Hexagonal Rb3P from first principles

Rb3P was modelled from Na3P (P63/mmc) by replacing Na by Rb.

How was it computed?
The geometry is from HSE06 (VASP, 450 eV cutoff) under symmetry constraints. Values from r2SCAN (VASP) and the machine-learned potential MACE-MPA-0 follow a separate relaxation.

Computing times, on virtual CPUs of a shared Intel Xeon server
Method | k-points | One run
HSE06 (VASP) | 4×4×2 | 6.9 min on 16 CPUs
r2SCAN (VASP) | 7×7×4 | 2.8 min on 2 CPUs
SCAN (VASP) | 7×7×4 | 5 min on 2 CPUs
MACE-MPA-0 | n/a | under 1 s on 1 CPU
One run is the wall time to compute the 8-atom cell from scratch, at fixed geometry with those k-points, plus any analysis of its bands, orbitals and charges, which differs between methods. Semilocal runs correct the energies, forces and stresses of HSE06 (VASP) for a coarse k-mesh, and a single run's time leaves them out.

The formation energy's elemental references include orthorhombic P.

Where are the atoms?
The crystal is hexagonal (P63/mmc). Its primitive cell in POSCAR format:
Rb3P
1.0
5.9855 0 0
-2.9927 5.1836 0
0 0 10.5505
Rb P
6 2
Direct
0 0 0.25
0 0 0.75
0.3333 0.6667 0.5794
0.6667 0.3333 0.4206
0.6667 0.3333 0.0794
0.3333 0.6667 0.9206
0.3333 0.6667 0.25
0.6667 0.3333 0.75

What is known of its stability?
At 0 K, PBEsol in the program Quantum ESPRESSO finds no imaginary vibration at the zone centre.

What does the calculation predict?
Band gap (eV): HSE06 gives 0.44, r2SCAN gives 0.22
Formation energy (eV/atom): HSE06 gives −0.155, r2SCAN gives −0.280, MACE-MPA-0 gives −0.150
Volume per atom (Å³): HSE06 gives 40.92, r2SCAN gives 40.62, MACE-MPA-0 gives 41.01
Bulk modulus (GPa): MACE-MPA-0 gives 14
Shear modulus (GPa): MACE-MPA-0 gives 6

In HSE06 the valence edge is mainly P p; the conduction edge is mainly Rb s and P s. LDA in the program VASP disagrees on the volume per atom, giving 36.75 Å³. Local-orbital BLYP in the program SIESTA disagrees on the volume per atom, giving 44.31 Å³.